Computed properties of TaZr3CN3 (R3m)

TaZr3CN3 was built from HfZr3CN3 (R3m; itself made from Zr4CN3 by substitution) by replacing Hf by Ta.

We optimised the atoms and lattice with plane-wave PBE in VASP, keeping the symmetry. For comparison we relaxed it with the machine-learned potential PET-OMAD-S.

Computing times, on virtual CPUs of a shared server
Method | k-points | One run
PBE (VASP) | 13×13×13 | 2.6 min on 4 CPUs
MS2 (VASP) | 13×13×13 | 6.2 min on 12 CPUs
PET-OMAD-S | n/a | under 1 s on 1 CPU
One run is the wall time to compute the 8-atom cell from scratch, at fixed geometry with those k-points, plus any analysis of its bands, orbitals and charges, which differs between methods.

The density of states is a broadened average over interpolated bands, and can be 20% or more from the value at the Fermi level itself. The formation energy's elemental references include diamond-cubic C.

{"space_group": "R3m (No. 160, hexagonal axes)", "abc_angstrom": [3.243, 3.243, 31.617], "angles": [90, 90, 120], "sites": [["C", "3a", 0, 0, 0.9991], ["N", "3a", 0, 0, 0.7525], ["N", "3a", 0, 0, 0.503], ["N", "3a", 0, 0, 0.2455], ["Zr", "3a", 0, 0, 0.1277], ["Zr", "3a", 0, 0, 0.6241], ["Zr", "3a", 0, 0, 0.3746], ["Ta", "3a", 0, 0, 0.8735]]}

Property | Method and value
Formation energy (eV/atom) | PBE gives −1.363, PET-OMAD-S gives −1.542
Volume per atom (Å³) | PBE gives 12.00, PET-OMAD-S gives 11.64
Bulk modulus (GPa) | PET-OMAD-S gives 250
Density of states at E_F (states/eV per atom) | PBE gives 0.29

It has no band gap in PBE, and the states at the Fermi level are mainly Zr d and Ta d.

At 0 K, PET-OMAD-S finds it unstable, with imaginary vibration in a supercell of 32 atoms (down to 104i cm⁻¹).